Relaxed structures: Ru2Ir

Films of Ru2Ir with (10-10) faces were cut to different thicknesses. Each has the bulk's composition, and bare surfaces. The in-plane lattice was held at the bulk's, and all atoms relaxed.

Ru2Ir (P-3m1), relaxed in r2SCAN (VASP):
{"group": "P-3m1", "cell": {"a": 2.718, "c": 12.95}, "sites": [["Ir", "2d", "1/3", "2/3", 0.9127], ["Ru", "2d", "1/3", "2/3", 0.2542], ["Ru", "2d", "1/3", "2/3", 0.5824]]}

Ru2Ir (P-3m1), relaxed in PBEsol (Quantum ESPRESSO):
{"group": "P-3m1", "cell": {"a": 2.701, "c": 12.876}, "sites": [["Ir", "2d", "1/3", "2/3", 0.9127], ["Ru", "2d", "1/3", "2/3", 0.2542], ["Ru", "2d", "1/3", "2/3", 0.5825]]}

Ru2Ir (P-3m1), relaxed in LDA (SIESTA):
{"group": "P-3m1", "cell": {"a": 2.689, "c": 12.821}, "sites": [["Ir", "2d", "1/3", "2/3", 0.9127], ["Ru", "2d", "1/3", "2/3", 0.254], ["Ru", "2d", "1/3", "2/3", 0.5825]]}

The (10-10) surface of Ru2Ir (P-3m1), 4.7 Å film, relaxed in r2SCAN (VASP):
12
Lattice="2.7177 0 0 0 12.9498 0 0 0 16.1205" pbc="T T F"
Ru 1.359 9.658 6.611
Ir 1.359 1.106 6.665
Ru 1.359 5.376 6.704
Ru 0 7.569 7.242
Ir 0 11.826 7.167
Ru 0 3.253 7.283
Ru 0 9.697 8.837
Ru 0 5.381 8.879
Ir 0 1.124 8.953
Ru 1.359 7.574 9.416
Ru 1.359 3.292 9.509
Ir 1.359 11.844 9.456

The (10-10) surface of Ru2Ir (P-3m1), 4.7 Å film, relaxed in PBEsol (Quantum ESPRESSO):
12
Lattice="2.701 0 0 0 12.8764 0 0 0 16.1205" pbc="T T F"
Ru 1.351 9.602 6.626
Ir 1.351 1.098 6.665
Ru 1.351 5.351 6.696
Ir 0 11.758 7.177
Ru 0 3.236 7.287
Ru 0 7.516 7.257
Ru 0 9.64 8.834
Ir 0 1.118 8.943
Ru 0 5.36 8.864
Ru 1.351 7.525 9.424
Ru 1.351 3.274 9.494
Ir 1.351 11.778 9.455

The (10-10) surface of Ru2Ir (P-3m1), 4.7 Å film, relaxed in LDA (SIESTA):
12
Lattice="2.6894 0 0 0 12.8207 0 0 0 16.1205" pbc="T T F"
Ru 1.345 9.561 6.623
Ir 1.345 1.084 6.69
Ru 1.345 5.322 6.698
Ir 0 11.701 7.17
Ru 0 3.211 7.294
Ru 0 7.479 7.254
Ru 0 9.61 8.827
Ru 0 5.342 8.867
Ir 0 1.119 8.951
Ru 1.345 7.498 9.422
Ir 1.345 11.737 9.43
Ru 1.345 3.26 9.497

The (10-10) surface of Ru2Ir (P-3m1), 7.0 Å film, relaxed in r2SCAN (VASP):
18
Lattice="2.7177 0 0 0 12.9498 0 0 0 18.4608" pbc="T T F"
Ru 1.359 5.393 6.631
Ru 1.359 9.647 6.605
Ir 1.359 1.107 6.67
Ir 0 11.822 7.208
Ru 0 3.282 7.266
Ru 0 7.54 7.254
Ru 0 9.626 8.845
Ir 0 1.148 8.926
Ru 0 5.406 8.871
Ir 1.359 11.802 9.535
Ru 1.359 3.323 9.616
Ru 1.359 7.544 9.589
Ru 1.359 5.41 11.207
Ru 1.359 9.668 11.195
Ir 1.359 1.128 11.252
Ru 0 7.556 11.829
Ir 0 11.843 11.791
Ru 0 3.303 11.856

The (10-10) surface of Ru2Ir (P-3m1), 7.0 Å film, relaxed in PBEsol (Quantum ESPRESSO):
18
Lattice="2.701 0 0 0 12.8764 0 0 0 18.4608" pbc="T T F"
Ru 1.351 5.366 6.646
Ru 1.351 9.597 6.625
Ir 1.351 1.101 6.673
Ir 0 11.755 7.223
Ru 0 3.264 7.277
Ru 0 7.498 7.272
Ir 0 1.135 8.92
Ru 0 5.375 8.872
Ru 0 9.578 8.853
Ir 1.351 11.741 9.541
Ru 1.351 3.299 9.608
Ru 1.351 7.501 9.589
Ir 1.351 1.121 11.238
Ru 1.351 5.379 11.189
Ru 1.351 9.613 11.184
Ru 0 3.279 11.835
Ru 0 7.511 11.815
Ir 0 11.775 11.788

The (10-10) surface of Ru2Ir (P-3m1), 7.0 Å film, relaxed in LDA (SIESTA):
18
Lattice="2.6894 0 0 0 12.8207 0 0 0 18.4608" pbc="T T F"
Ru 1.345 9.552 6.62
Ir 1.345 1.086 6.709
Ru 1.345 5.332 6.658
Ir 0 11.695 7.218
Ru 0 3.236 7.297
Ru 0 7.46 7.274
Ru 0 9.542 8.845
Ir 0 1.13 8.941
Ru 0 5.349 8.879
Ir 1.345 11.691 9.52
Ru 1.345 3.279 9.616
Ru 1.345 7.472 9.582
Ir 1.345 1.125 11.243
Ru 1.345 5.36 11.187
Ru 1.345 9.585 11.164
Ru 0 3.269 11.841
Ru 0 7.489 11.803
Ir 0 11.734 11.752

The (10-10) surface of Ru2Ir (P-3m1), 9.4 Å film, relaxed in r2SCAN (VASP):
24
Lattice="2.7177 0 0 0 12.9498 0 0 0 20.8012" pbc="T T F"
Ir 1.359 1.1 6.617
Ru 1.359 5.382 6.628
Ru 1.359 9.672 6.604
Ir 0 11.84 7.178
Ru 0 3.257 7.259
Ru 0 7.544 7.265
Ru 0 5.402 8.822
Ru 0 9.662 8.799
Ir 0 1.12 8.899
Ru 1.359 3.305 9.592
Ru 1.359 7.546 9.577
Ir 1.359 11.806 9.593
Ir 1.359 1.144 11.208
Ru 1.359 5.404 11.224
Ru 1.359 9.644 11.21
Ir 0 11.83 11.902
Ru 0 3.288 12.002
Ru 0 7.548 11.979
Ru 0 5.406 13.536
Ru 0 9.692 13.542
Ir 0 1.11 13.623
Ru 1.359 3.278 14.198
Ru 1.359 7.568 14.173
Ir 1.359 11.849 14.184

The (10-10) surface of Ru2Ir (P-3m1), 9.4 Å film, relaxed in PBEsol (Quantum ESPRESSO):
24
Lattice="2.701 0 0 0 12.8764 0 0 0 20.8012" pbc="T T F"
Ir 1.351 1.094 6.633
Ru 1.351 5.352 6.646
Ru 1.351 9.617 6.625
Ir 0 11.771 7.199
Ru 0 3.242 7.28
Ru 0 7.5 7.289
Ru 0 5.37 8.834
Ru 0 9.607 8.815
Ir 0 1.115 8.904
Ru 1.351 3.283 9.601
Ru 1.351 7.502 9.589
Ir 1.351 11.744 9.597
Ir 1.351 1.133 11.204
Ru 1.351 5.374 11.213
Ru 1.351 9.593 11.2
Ir 0 11.761 11.897
Ru 0 3.269 11.986
Ru 0 7.506 11.967
Ru 0 5.377 13.512
Ru 0 9.634 13.521
Ir 0 1.105 13.602
Ru 1.351 3.259 14.176
Ru 1.351 7.524 14.155
Ir 1.351 11.782 14.168

The (10-10) surface of Ru2Ir (P-3m1), 9.4 Å film, relaxed in LDA (SIESTA):
24
Lattice="2.6894 0 0 0 12.8207 0 0 0 20.8012" pbc="T T F"
Ru 1.345 9.573 6.63
Ir 1.345 1.082 6.668
Ru 1.345 5.323 6.658
Ir 0 11.712 7.21
Ru 0 3.218 7.297
Ru 0 7.463 7.299
Ru 0 5.343 8.845
Ru 0 9.567 8.822
Ir 0 1.107 8.922
Ru 1.345 3.263 9.61
Ru 1.345 7.469 9.592
Ir 1.345 11.692 9.591
Ir 1.345 1.129 11.21
Ru 1.345 5.351 11.209
Ru 1.345 9.558 11.191
Ir 0 11.713 11.879
Ru 0 3.253 11.979
Ru 0 7.477 11.956
Ru 0 5.358 13.503
Ru 0 9.603 13.505
Ir 0 1.109 13.591
Ru 1.345 7.497 14.143
Ir 1.345 11.739 14.133
Ru 1.345 3.247 14.171
